FeVO4 (F222)

This crystal was derived from FeNbO4 (I-4m2) by replacing Nb by V.

Structure relaxed by PBE in a DFT program. Also run on that structure: r2SCAN. Relaxed separately: the machine-learned potential MACE-MPA-0.

Computing times, on virtual CPUs of a shared Intel Xeon (Granite Rapids) server
Method | k-points | One run
PBE | 7×7×6 | 2.1 min on 4 CPUs
r2SCAN | 7×7×6 | 3.9 min on 2 CPUs
MACE-MPA-0 | n/a | under 1 s on 1 CPU
One run is the wall time to compute the 12-atom cell from scratch, at fixed geometry with those k-points, plus any analysis of its bands, orbitals and charges, which differs between methods.

To within 0.02 Å, the relaxed crystal has the higher symmetry I-4m2. A machine-learned potential finds that this structure, once disturbed, distorts and gains at least 27 meV per atom. In a test of crystals so near a higher symmetry, about one in twenty had stopped over 1 meV per atom short of its minimum. The density of states is a broadened average over interpolated bands, and can be 20% or more from the value at the Fermi level itself. PBE often misses the gap of magnetic compounds like this one. Bulk FeVO4 was computed with one antiparallel order, which can lower its symmetry. At its relaxed geometry under PBE, the parallel order ends about 350 meV per magnetic atom higher, and no other order was tried.

Formation energy (eV/atom): PBE gives −1.781
Volume per atom (Å³): PBE gives 11.10, MACE-MPA-0 gives 11.70
Density of states within 0.4 eV of E_F (states/eV per atom): PBE gives 0.25, r2SCAN gives 0.12

It has no band gap in PBE, and the states at the Fermi level are mainly Fe d, V d and O p.

A sample of this composition has been made, with a cell that fits Cmcm (quoted by Errandonea and Garg, 2018).

At 0 K, MACE-MPA-0 finds it unstable, with imaginary vibration at the zone centre (down to 243i cm⁻¹).

The crystal is orthorhombic (F222). Its 12-atom cell in fractional coordinates:
a, b, c = 5.542, 5.542, 5.219 Å; α, β, γ = 90°, 90°, 123.83°
O 0.28 0.72 0.5
O 0.72 0.28 0.5
O 0.6952 0.8048 0.25
O 0.3048 0.1952 0.25
O 0.78 0.22 0
O 0.22 0.78 0
O 0.1952 0.3048 0.75
O 0.8048 0.6952 0.75
Fe 0 0 0
Fe 0.5 0.5 0.5
V 0.5 0 0.25
V 0 0.5 0.75